Relaxed structures: InAlP2

In InAlP2, one In atom in 7 was replaced by Sn or Hg. All runs used one cell of 28 atoms, in which the atoms and the lattice relaxed.

Sn substituting for In in InAlP2 (R3m), 1 in 7, relaxed in PBEsol (VASP):
{"group": "R3", "cell": {"a": 10.568, "c": 19.816}, "sites": [["Al", "3a", 0, 0, 0.857], ["Al", "9b", 0.0473, 0.8105, 0.525], ["Al", "9b", 0.1422, 0.4267, 0.8571], ["In", "9b", 0.0499, 0.8126, 0.022], ["In", "9b", 0.142, 0.4291, 0.3555], ["P", "3a", 0, 0, 0.226], ["P", "3a", 0, 0, 0.738], ["P", "9b", 0.0468, 0.809, 0.8933], ["P", "9b", 0.0474, 0.8087, 0.4058], ["P", "9b", 0.1424, 0.428, 0.2269], ["P", "9b", 0.1444, 0.4278, 0.7385], ["Sn", "3a", 0, 0, 0.3571]]}

Hg substituting for In in InAlP2 (R3m), 1 in 7, relaxed in PBEsol (VASP):
{"group": "R3", "cell": {"a": 10.554, "c": 19.785}, "sites": [["Al", "3a", 0, 0, 0.7153], ["Al", "9b", 0.048, 0.8094, 0.3813], ["Al", "9b", 0.1436, 0.4297, 0.7144], ["Hg", "3a", 0, 0, 0.2082], ["In", "9b", 0.0484, 0.8084, 0.8802], ["In", "9b", 0.1443, 0.4263, 0.2131], ["P", "3a", 0, 0, 0.0822], ["P", "3a", 0, 0, 0.5957], ["P", "9b", 0.0463, 0.8121, 0.2627], ["P", "9b", 0.0482, 0.8098, 0.7516], ["P", "9b", 0.1419, 0.4269, 0.595], ["P", "9b", 0.1431, 0.4282, 0.0845]]}
